Relaxed structures: Li2S

Shear strain was applied to Li2S between [110] and [001]. The strain is the decrease of the right angle between them, in hundredths of a radian. Only the atoms relaxed in the strained cells.

Li2S (Fm-3m), relaxed in revPBE (SIESTA):
{"group": "Fm-3m", "cell": {"a": 5.819}, "sites": [["Li", "8c", 0.25, 0.25, 0.25], ["S", "4a", 0, 0, 0]]}

Li2S (Fm-3m), +1.5% shear strain between [110] and [001], relaxed in PBEsol (Quantum ESPRESSO):
{"group": "C2/m", "cell": {"a": 6.877, "b": 3.999, "c": 3.999, "beta": 124.69}, "sites": [["Li", "4i", 0.2499, 0.5, 0.2513], ["S", "2a", 0, 0, 0]]}

Li2S (Fm-3m), +1.5% shear strain between [110] and [001], relaxed in PBE (VASP):
{"group": "C2/m", "cell": {"a": 6.934, "b": 4.032, "c": 4.032, "beta": 124.69}, "sites": [["Li", "4i", 0.2499, 0.5, 0.2511], ["S", "2a", 0, 0, 0]]}

Li2S (Fm-3m), +1.5% shear strain between [110] and [001], relaxed in revPBE (SIESTA):
{"group": "C2/m", "cell": {"a": 7.076, "b": 4.114, "c": 4.114, "beta": 124.69}, "sites": [["Li", "4i", 0.2499, 0.5, 0.2512], ["S", "2a", 0, 0, 0]]}

Li2S (Fm-3m), +3% shear strain between [110] and [001], relaxed in PBEsol (Quantum ESPRESSO):
{"group": "C2/m", "cell": {"a": 6.828, "b": 3.999, "c": 3.999, "beta": 124.11}, "sites": [["Li", "4i", 0.2497, 0.5, 0.2524], ["S", "2a", 0, 0, 0]]}

Li2S (Fm-3m), +3% shear strain between [110] and [001], relaxed in PBE (VASP):
{"group": "C2/m", "cell": {"a": 6.884, "b": 4.032, "c": 4.032, "beta": 124.11}, "sites": [["Li", "4i", 0.2497, 0.5, 0.252], ["S", "2a", 0, 0, 0]]}

Li2S (Fm-3m), +3% shear strain between [110] and [001], relaxed in revPBE (SIESTA):
{"group": "C2/m", "cell": {"a": 7.026, "b": 4.114, "c": 4.115, "beta": 124.11}, "sites": [["Li", "4i", 0.2497, 0.5, 0.2521], ["S", "2a", 0, 0, 0]]}

Li2S (Fm-3m), +4.5% shear strain between [110] and [001], relaxed in PBEsol (Quantum ESPRESSO):
{"group": "C2/m", "cell": {"a": 6.779, "b": 3.999, "c": 4.0, "beta": 123.54}, "sites": [["Li", "4i", 0.2494, 0.5, 0.2534], ["S", "2a", 0, 0, 0]]}

Li2S (Fm-3m), +4.5% shear strain between [110] and [001], relaxed in PBE (VASP):
{"group": "C2/m", "cell": {"a": 6.835, "b": 4.032, "c": 4.033, "beta": 123.54}, "sites": [["Li", "4i", 0.2494, 0.5, 0.2529], ["S", "2a", 0, 0, 0]]}

Li2S (Fm-3m), +4.5% shear strain between [110] and [001], relaxed in SCAN (GPAW):
{"group": "C2/m", "cell": {"a": 6.831, "b": 4.029, "c": 4.03, "beta": 123.54}, "sites": [["Li", "4i", 0.2497, 0.5, 0.2535], ["S", "2a", 0, 0, 0]]}

Li2S (Fm-3m), +4.5% shear strain between [110] and [001], relaxed in revPBE (SIESTA):
{"group": "C2/m", "cell": {"a": 6.975, "b": 4.114, "c": 4.115, "beta": 123.54}, "sites": [["Li", "4i", 0.2493, 0.5, 0.2529], ["S", "2a", 0, 0, 0]]}
